Relaxed structures: BeMg3S4

In BeMg3S4, a fraction x of the Be atoms was replaced by Zn. Every composition used one cell of 16 atoms with 2 of these sites, and the atoms and the lattice relaxed.

BeMg3S4 (I-42m), relaxed in HSE06 (VASP):
{"group": "I-42m", "cell": {"a": 5.473, "c": 10.821}, "sites": [["Be", "2a", 0, 0, 0], ["Mg", "2b", 0, 0, 0.5], ["Mg", "4d", 0, 0.5, 0.25], ["S", "8i", 0.2253, 0.2253, 0.8852]]}

BeMg3S4 (I-42m), relaxed in SG4 (VASP):
{"group": "I-42m", "cell": {"a": 5.455, "c": 10.764}, "sites": [["Be", "2b", 0, 0, 0.5], ["Mg", "2a", 0, 0, 0], ["Mg", "4d", 0, 0.5, 0.25], ["S", "8i", 0.2243, 0.2243, 0.3856]]}

BeZnMg6S8 (Amm2), relaxed in PBEsol (VASP):
{"group": "Amm2", "cell": {"a": 7.815, "b": 7.811, "c": 10.964}, "sites": [["Be", "2b", 0.5, 0, 0.0019], ["Mg", "2a", 0, 0, 0.0014], ["Mg", "2b", 0.5, 0, 0.4983], ["Mg", "8f", 0.2567, 0.25, 0.7501], ["S", "4c", 0.2419, 0, 0.6206], ["S", "4c", 0.2757, 0, 0.1155], ["S", "4d", 0, 0.2415, 0.3751], ["S", "4e", 0.5, 0.225, 0.8886], ["Zn", "2a", 0, 0, 0.4983]]}

BeZnMg6S8 (Amm2), relaxed in r2SCAN (VASP):
{"group": "Amm2", "cell": {"a": 7.83, "b": 7.826, "c": 10.994}, "sites": [["Be", "2b", 0.5, 0, 0.0018], ["Mg", "2a", 0, 0, 0.0012], ["Mg", "2b", 0.5, 0, 0.4987], ["Mg", "8f", 0.2563, 0.2498, 0.7501], ["S", "4c", 0.2429, 0, 0.6211], ["S", "4c", 0.2741, 0, 0.1162], ["S", "4d", 0, 0.2425, 0.3748], ["S", "4e", 0.5, 0.2267, 0.8877], ["Zn", "2a", 0, 0, 0.4982]]}

BeZnMg6S8 (Amm2), relaxed in SG4 (VASP):
{"group": "Amm2", "cell": {"a": 7.802, "b": 7.798, "c": 10.94}, "sites": [["Be", "2b", 0.5, 0, 0.0021], ["Mg", "2a", 0, 0, 0.0015], ["Mg", "2b", 0.5, 0, 0.4982], ["Mg", "8f", 0.257, 0.2499, 0.7502], ["S", "4c", 0.2421, 0, 0.6206], ["S", "4c", 0.2759, 0, 0.1155], ["S", "4d", 0, 0.2417, 0.3749], ["S", "4e", 0.5, 0.2246, 0.8889], ["Zn", "2a", 0, 0, 0.4981]]}

ZnMg3S4 (Fmm2), relaxed in HSE06 (VASP):
{"group": "Fmm2", "cell": {"a": 7.922, "b": 7.923, "c": 11.189}, "sites": [["Mg", "4a", 0, 0, 0], ["Mg", "8b", 0.25, 0.25, 0.25], ["S", "8c", 0, 0.2435, 0.6224], ["S", "8d", 0.2435, 0, 0.3776], ["Zn", "4a", 0, 0, 0.5]]}

ZnMg3S4 (Fmm2), relaxed in PBEsol (VASP):
{"group": "Fmm2", "cell": {"a": 7.891, "b": 7.893, "c": 11.138}, "sites": [["Mg", "4a", 0, 0, 0], ["Mg", "8b", 0.25, 0.25, 0.25], ["S", "8c", 0, 0.2415, 0.6215], ["S", "8d", 0.2415, 0, 0.3784], ["Zn", "4a", 0, 0, 0.5]]}

ZnMg3S4 (Fmm2), relaxed in r2SCAN (VASP):
{"group": "Fmm2", "cell": {"a": 7.906, "b": 7.907, "c": 11.163}, "sites": [["Mg", "4a", 0, 0, 0.0002], ["Mg", "8b", 0.25, 0.25, 0.25], ["S", "8c", 0, 0.2425, 0.6221], ["S", "8d", 0.2428, 0, 0.378], ["Zn", "4a", 0, 0, 0.4997]]}

ZnMg3S4 (Fmm2), relaxed in SG4 (VASP):
{"group": "Fmm2", "cell": {"a": 7.879, "b": 7.881, "c": 11.122}, "sites": [["Mg", "4a", 0, 0, 0], ["Mg", "8b", 0.25, 0.25, 0.25], ["S", "8c", 0, 0.2417, 0.6216], ["S", "8d", 0.2417, 0, 0.3784], ["Zn", "4a", 0, 0, 0.5]]}
